Hexagonal Ca3MnAl2Si3 from first principles

The starting structure is that of CaAlSi (P63/mmc), with the Al on one of its sites replaced by Mn.

Method
VASP relaxed the atoms and the lattice in PBE, with PBE PAW potentials (Al, Si, Ca_pv, Mn_pv), a 520 eV cutoff, Gaussian smearing of 0.1 eV and 7×7×1 k-points along the computed cell's own vectors. The spins are collinear and spin–orbit coupling is left out, so no moment has an orbital part. An atom's moment is the part within a sphere round it, so the atoms' moments needn't add up to the cell's. In a test, such moments on V to Ni lay typically 0.2 to 0.4 μB from measured ordered moments. In a test, a search of spin orders like the one below ended with antiparallel spins for three in four known antiferromagnets, and with parallel ones for seven in eight ferromagnets.

Computing times, on virtual CPUs of a shared server
Method | k-points | Work | Runs | Total CPU time
PBE (VASP) | 7×7×1 | 1 cell of 18 atoms, relaxed | 8 | 74 min
A total includes any relaxation, mostly from another method's geometry, and further runs for band edges, spin states, other properties or references, whose cells and meshes can differ.

The PBE formation energy is against the pure elements, each relaxed by the same method, and has no fitted corrections. In a test on known compounds, such values lay typically 0.05 eV per atom from measured enthalpies, and over 0.18 in one case of ten. It doesn't show whether the crystal is stable against other compounds.

Results
Property | Method and value
Net spin moment of the 18-atom cell | PBE gives 0.00 μB
Formation energy | PBE gives −0.300 eV/atom
Volume | PBE gives 22.24 Å³ per atom

In PBE the state given has antiparallel spins that cancel, and no gap or one of under 0.1 eV. Its spins started with sizes of 4 μB on Mn. The crystal was first relaxed from a start with parallel spins, and one other pattern of signs was then tried at that geometry. That lay 3 meV per atom of Mn below the first state, so it was relaxed in its turn and is the one given. The first had parallel spins, with a net moment of 6.33 μB for this cell. So small a difference leaves the true order open. The relaxation kept the symmetry of the atoms and their starting spins. Any distortions of under 0.02 Å were then averaged out.

Structure
The crystal is hexagonal (P63/mmc). Its 18-atom cell in POSCAR format:
Ca3MnAl2Si3
1.0
4.1808 0 0
-2.0904 3.6207 0
0 0 26.4506
Al Si Ca Mn
4 6 6 2
Direct
0.6667 0.3333 0.9084
0.6667 0.3333 0.5916
0.3333 0.6667 0.4084
0.3333 0.6667 0.0916
0.6667 0.3333 0.0771
0.6667 0.3333 0.4229
0.6667 0.3333 0.25
0.3333 0.6667 0.75
0.3333 0.6667 0.5771
0.3333 0.6667 0.9229
0 0 0.8283
0 0 0.3283
0 0 0.6717
0 0 0.5
0 0 0.1717
0 0 0
0.6667 0.3333 0.75
0.3333 0.6667 0.25

Spin moments in μB, in the same order of atoms:
PBE: 0.00 0.00 0.00 0.00 0.01 0.01 0.10 −0.10 −0.01 −0.01 −0.01 0.01 −0.01 0.00 0.01 0.00 3.25 −3.25